Computed properties of Ba2IrNiZn6 (R-3m)

The starting structure is a calculated one from the Alexandria database (agm004931361).

We optimised the atoms and lattice with plane-wave r2SCAN in our DFT code, keeping the symmetry. We then ran the hybrid HSE06 (our DFT code) on the result. For comparison we relaxed it with PBEsol (our DFT code) and the machine-learned potential MACE-MPA-0.

Computing times, on virtual CPUs of a shared AMD EPYC server
Method | k-points | One run
r2SCAN (our DFT code) | 6×6×6 | 72 s on 1 CPU
r2SCAN (VASP) | 6×6×6 | not given
PBEsol (our DFT code) | 6×6×6 | 51 s on 1 CPU
r2SCAN+rVV10 (our DFT code) | 6×6×6 | 38 s on 1 CPU
HSE06 (our DFT code) | 6×6×6 | 62 s on 8 CPUs
HISS (our DFT code) | 6×6×6 | 49 s on 8 CPUs
MACE-MPA-0 | n/a | under 1 s on 1 CPU
One run is the wall time to compute the 10-atom cell from scratch, at fixed geometry with those k-points, plus any analysis of its bands, orbitals and charges, which differs between methods.

The properties listed below are for a state with no moment on Ni. HSE06 tends to make a metal's bands too wide and its moments too large, so a GGA is often nearer to measurement. The density of states is a broadened average over interpolated bands, and can be 20% or more from the value at the Fermi level itself.

The crystal is trigonal (R-3m). Its primitive cell in extended XYZ format, in Å:
10
Lattice="3.329 1.922 5.5963 -3.329 1.922 5.5963 0 -3.844 5.5963" pbc="T T T"
Ni 0 0 0
Zn -1.901 1.098 7.276
Zn 1.901 -1.098 9.513
Zn 0 -2.195 7.276
Zn 0 2.195 9.513
Zn 1.901 1.098 7.276
Zn -1.901 -1.098 9.513
Ba 0 0 4.732
Ba 0 0 12.057
Ir 0 0 8.394

At 0 K, PBEsol finds no imaginary vibration at the zone centre.

Property | r2SCAN | HSE06 | PBEsol | MACE-MPA-0
Formation energy (eV/atom) | −0.319 | n/a | −0.249 | −0.286
Volume per atom (Å³) | 21.48 | n/a | 20.83 | 22.39
Bulk modulus (GPa) | n/a | n/a | 64 | 51
Density of states at E_F (states/eV per atom) | 0.28 | 0.22 | 0.45 | n/a
Shear modulus (GPa) | n/a | n/a | 24 | 22
Debye temperature from elasticity (K) | n/a | n/a | 220 | 214
Highest phonon at Γ (cm⁻¹) | n/a | n/a | 309 | 256

It has no band gap in r2SCAN. It has none in HSE06 or HISS either.